Relaxed structures: WHfS2Te2

Biaxial strain was applied to WHfS2Te2 in the (0001) plane. Positive strain is tensile. Indices refer to the conventional cell of the ordered crystal (P-3m1). The atoms and the rest of the lattice relaxed, so that the only stress is the imposed one.

WHfS2Te2 (P-3m1), -0.5% biaxial strain in the (0001) plane, relaxed in r2SCAN+D3(BJ) (VASP):
{"group": "P-3m1", "cell": {"a": 3.299, "c": 28.086}, "sites": [["Hf", "2d", "1/3", "2/3", 0.6411], ["S", "2d", "1/3", "2/3", 0.8371], ["S", "2d", "1/3", "2/3", 0.9453], ["Te", "2d", "1/3", "2/3", 0.2811], ["Te", "2d", "1/3", "2/3", 0.4367], ["W", "2d", "1/3", "2/3", 0.1088]]}

WHfS2Te2 (P-3m1), -0.5% biaxial strain in the (0001) plane, relaxed in rev-vdW-DF2 (VASP):
{"group": "P-3m1", "cell": {"a": 3.3, "c": 28.079}, "sites": [["Hf", "2d", "1/3", "2/3", 0.6411], ["S", "2d", "1/3", "2/3", 0.8365], ["S", "2d", "1/3", "2/3", 0.9458], ["Te", "2d", "1/3", "2/3", 0.28], ["Te", "2d", "1/3", "2/3", 0.4378], ["W", "2d", "1/3", "2/3", 0.1088]]}

WHfS2Te2 (P-3m1), -1% biaxial strain in the (0001) plane, relaxed in r2SCAN+D3(BJ) (VASP):
{"group": "P-3m1", "cell": {"a": 3.282, "c": 28.154}, "sites": [["Hf", "2d", "1/3", "2/3", 0.6411], ["S", "2d", "1/3", "2/3", 0.8371], ["S", "2d", "1/3", "2/3", 0.9454], ["Te", "2d", "1/3", "2/3", 0.2809], ["Te", "2d", "1/3", "2/3", 0.4369], ["W", "2d", "1/3", "2/3", 0.1087]]}

WHfS2Te2 (P-3m1), -1% biaxial strain in the (0001) plane, relaxed in rev-vdW-DF2 (VASP):
{"group": "P-3m1", "cell": {"a": 3.283, "c": 28.183}, "sites": [["Hf", "2d", "1/3", "2/3", 0.6413], ["S", "2d", "1/3", "2/3", 0.8367], ["S", "2d", "1/3", "2/3", 0.946], ["Te", "2d", "1/3", "2/3", 0.2794], ["Te", "2d", "1/3", "2/3", 0.4379], ["W", "2d", "1/3", "2/3", 0.1086]]}

WHfS2Te2 (P-3m1), -1.5% biaxial strain in the (0001) plane, other dimensions held, relaxed in r2SCAN+D3(BJ) (VASP):
{"group": "P-3m1", "cell": {"a": 3.265, "c": 28.025}, "sites": [["Hf", "2d", "1/3", "2/3", 0.6415], ["S", "2d", "1/3", "2/3", 0.8369], ["S", "2d", "1/3", "2/3", 0.9461], ["Te", "2d", "1/3", "2/3", 0.2796], ["Te", "2d", "1/3", "2/3", 0.4374], ["W", "2d", "1/3", "2/3", 0.1085]]}

WHfS2Te2 (P-3m1), -1.5% biaxial strain in the (0001) plane, other dimensions held, relaxed in rev-vdW-DF2 (VASP):
{"group": "P-3m1", "cell": {"a": 3.267, "c": 28.006}, "sites": [["Hf", "2d", "1/3", "2/3", 0.6417], ["S", "2d", "1/3", "2/3", 0.8366], ["S", "2d", "1/3", "2/3", 0.9469], ["Te", "2d", "1/3", "2/3", 0.2779], ["Te", "2d", "1/3", "2/3", 0.4385], ["W", "2d", "1/3", "2/3", 0.1082]]}
